MgHfSn2 (R-3m)

The starting structure is a calculated one from the Alexandria database (agm001940877).

The geometry is from r2SCAN (our DFT code, 500 eV cutoff) under symmetry constraints. Single-point runs followed with the hybrid HSE06 (our DFT code). Values from PBEsol (our DFT code) and the machine-learned potential PET-OMAD-S follow a separate relaxation.

Computing times, on virtual CPUs of a shared AMD EPYC server
Method | k-points | One run
r2SCAN (our DFT code) | 13×13×13 | 78 s on 1 CPU
r2SCAN (VASP) | 13×13×13 | not given
PBEsol (our DFT code) | 13×13×13 | 47 s on 1 CPU
r2SCAN+SOC (our DFT code) | 13×13×13 | 1.8 min on 2 CPUs
MS-PBEl (VASP) | 13×13×13 | not given
HSE06 (our DFT code) | 12×12×12 | 52 s on 16 CPUs
HISS (our DFT code) | 12×12×12 | 41 s on 16 CPUs
PET-OMAD-S | n/a | under 1 s on 1 CPU
One run is the wall time to compute the 4-atom cell from scratch, at fixed geometry with those k-points, plus any analysis of its bands, orbitals and charges, which differs between methods.

The Fermi velocity is from interpolated bands, which at times puts it 10 to 20% too low. HSE06 tends to make a metal's bands too wide and its moments too large, so a GGA is often nearer to measurement. The density of states is a broadened average over interpolated bands, and can be 20% or more from the value at the Fermi level itself.

data_MgHfSn2
_symmetry_space_group_name_H-M 'R-3m'
_symmetry_Int_Tables_number 166
_cell_length_a 3.334
_cell_length_b 3.334
_cell_length_c 28.258
_cell_angle_alpha 90
_cell_angle_beta 90
_cell_angle_gamma 120
loop_
_atom_site_label
_atom_site_fract_x
_atom_site_fract_y
_atom_site_fract_z
Mg1 0 0 0
Sn1 0 0 0.2502
Hf1 0 0 0.5

At 0 K, PBEsol finds no imaginary vibration at the zone centre.

Property | r2SCAN | HSE06 | PBEsol | PET-OMAD-S
Formation energy (eV/atom) | −0.152 | n/a | −0.234 | −0.234
Volume per atom (Å³) | 22.67 | n/a | 22.25 | 21.94
Bulk modulus (GPa) | n/a | n/a | 76 | 75
Density of states at E_F (states/eV per atom) | 0.36 | 0.32 | 0.39 | n/a
Shear modulus (GPa) | n/a | n/a | 38 | 38
Debye temperature from elasticity (K) | n/a | n/a | 254 | 252
Highest phonon at Γ (cm⁻¹) | n/a | n/a | 256 | 252
Mean Fermi velocity (10⁵ m/s) | 8.4 | 9.4 | 7.7 | n/a

It has no band gap in r2SCAN, and the states at the Fermi level are mainly Hf d and Sn p. It has none in HSE06 or HISS either.